Relaxed structures: In6PAs5

Biaxial strain was applied to In6PAs5 in the (100) plane. Positive strain is tensile. The atoms and the rest of the lattice relaxed, so that the only stress is the imposed one.

In6PAs5 (C222), relaxed in PBEsol (GPAW):
{"group": "C222", "cell": {"a": 6.043, "b": 18.125, "c": 6.044}, "sites": [["As", "2d", 0, 0, 0.5], ["As", "4g", 0, 0.1663, 0], ["As", "4h", 0, 0.3349, 0.5], ["In", "4k", 0.25, 0.25, 0.747], ["In", "8l", 0.2456, 0.4186, 0.2443], ["P", "2b", 0, 0.5, 0]]}

In6PAs5 (C222), relaxed in SOGGA11 (VASP):
{"group": "C222", "cell": {"a": 6.111, "b": 18.318, "c": 6.111}, "sites": [["As", "2d", 0, 0, 0.5], ["As", "4g", 0, 0.1666, 0], ["As", "4h", 0, 0.3352, 0.5], ["In", "4k", 0.25, 0.25, 0.7461], ["In", "8l", 0.2461, 0.4186, 0.2439], ["P", "2b", 0, 0.5, 0]]}

In6PAs5 (C222), +1% biaxial strain in the (100) plane, relaxed in r2SCAN (VASP):
{"group": "C222", "cell": {"a": 6.009, "b": 18.402, "c": 6.136}, "sites": [["As", "2d", 0, 0, 0.5], ["As", "4g", 0, 0.1663, 0], ["As", "4h", 0, 0.3348, 0.5], ["In", "4k", 0.25, 0.25, 0.7472], ["In", "8l", 0.2457, 0.4185, 0.2446], ["P", "2b", 0, 0.5, 0]]}

In6PAs5 (C222), +1% biaxial strain in the (100) plane, relaxed in PBEsol (GPAW):
{"group": "C222", "cell": {"a": 5.973, "b": 18.306, "c": 6.105}, "sites": [["As", "2d", 0, 0, 0.5], ["As", "4g", 0, 0.1663, 0], ["As", "4h", 0, 0.3349, 0.5], ["In", "4k", 0.25, 0.25, 0.747], ["In", "8l", 0.2456, 0.4186, 0.2443], ["P", "2b", 0, 0.5, 0]]}

In6PAs5 (C222), +1% biaxial strain in the (100) plane, relaxed in SOGGA11 (VASP):
{"group": "C222", "cell": {"a": 6.028, "b": 18.501, "c": 6.172}, "sites": [["As", "2d", 0, 0, 0.5], ["As", "4g", 0, 0.1665, 0], ["As", "4h", 0, 0.3351, 0.5], ["In", "4k", 0.25, 0.25, 0.7463], ["In", "8l", 0.2459, 0.4185, 0.2441], ["P", "2b", 0, 0.5, 0]]}

In6PAs5 (C222), +2% biaxial strain in the (100) plane, relaxed in r2SCAN (VASP):
{"group": "C222", "cell": {"a": 5.941, "b": 18.584, "c": 6.197}, "sites": [["As", "2d", 0, 0, 0.5], ["As", "4g", 0, 0.1663, 0], ["As", "4h", 0, 0.3348, 0.5], ["In", "4k", 0.25, 0.25, 0.7472], ["In", "8l", 0.2457, 0.4185, 0.2447], ["P", "2b", 0, 0.5, 0]]}

In6PAs5 (C222), +2% biaxial strain in the (100) plane, relaxed in PBEsol (GPAW):
{"group": "C222", "cell": {"a": 5.903, "b": 18.487, "c": 6.165}, "sites": [["As", "2d", 0, 0, 0.5], ["As", "4g", 0, 0.1663, 0], ["As", "4h", 0, 0.3349, 0.5], ["In", "4k", 0.25, 0.25, 0.747], ["In", "8l", 0.2456, 0.4185, 0.2444], ["P", "2b", 0, 0.5, 0]]}

In6PAs5 (C222), +2% biaxial strain in the (100) plane, relaxed in SOGGA11 (VASP):
{"group": "C222", "cell": {"a": 5.941, "b": 18.684, "c": 6.233}, "sites": [["As", "2d", 0, 0, 0.5], ["As", "4g", 0, 0.1665, 0], ["As", "4h", 0, 0.3351, 0.5], ["In", "4k", 0.25, 0.25, 0.7464], ["In", "8l", 0.2458, 0.4185, 0.2441], ["P", "2b", 0, 0.5, 0]]}

In6PAs5 (C222), +3% biaxial strain in the (100) plane, relaxed in r2SCAN (VASP):
{"group": "C222", "cell": {"a": 5.873, "b": 18.766, "c": 6.258}, "sites": [["As", "2d", 0, 0, 0.5], ["As", "4g", 0, 0.1663, 0], ["As", "4h", 0, 0.3348, 0.5], ["In", "4k", 0.25, 0.25, 0.7473], ["In", "8l", 0.2456, 0.4185, 0.2447], ["P", "2b", 0, 0.5, 0]]}

In6PAs5 (C222), +3% biaxial strain in the (100) plane, relaxed in PBEsol (GPAW):
{"group": "C222", "cell": {"a": 5.832, "b": 18.669, "c": 6.226}, "sites": [["As", "2d", 0, 0, 0.5], ["As", "4g", 0, 0.1664, 0], ["As", "4h", 0, 0.3349, 0.5], ["In", "4k", 0.25, 0.25, 0.747], ["In", "8l", 0.2456, 0.4185, 0.2444], ["P", "2b", 0, 0.5, 0]]}

In6PAs5 (C222), +3% biaxial strain in the (100) plane, relaxed in SOGGA11 (VASP):
{"group": "C222", "cell": {"a": 5.85, "b": 18.868, "c": 6.294}, "sites": [["As", "2d", 0, 0, 0.5], ["As", "4g", 0, 0.1665, 0], ["As", "4h", 0, 0.335, 0.5], ["In", "4k", 0.25, 0.25, 0.7465], ["In", "8l", 0.2457, 0.4185, 0.2443], ["P", "2b", 0, 0.5, 0]]}

In6PAs5 (C222), +3% biaxial strain in the (100) plane, other dimensions held, relaxed in r2SCAN (VASP):
{"group": "C222", "cell": {"a": 6.075, "b": 18.766, "c": 6.258}, "sites": [["As", "2d", 0, 0, 0.5], ["As", "4g", 0, 0.1662, 0], ["As", "4h", 0, 0.3347, 0.5], ["In", "4k", 0.25, 0.25, 0.7475], ["In", "8l", 0.2457, 0.4185, 0.2448], ["P", "2b", 0, 0.5, 0]]}

In6PAs5 (C222), +3% biaxial strain in the (100) plane, other dimensions held, relaxed in PBEsol (GPAW):
{"group": "C222", "cell": {"a": 6.043, "b": 18.669, "c": 6.226}, "sites": [["As", "2d", 0, 0, 0.5], ["As", "4g", 0, 0.1662, 0], ["As", "4h", 0, 0.3348, 0.5], ["In", "4k", 0.25, 0.25, 0.7472], ["In", "8l", 0.2455, 0.4185, 0.2445], ["P", "2b", 0, 0.5, 0]]}
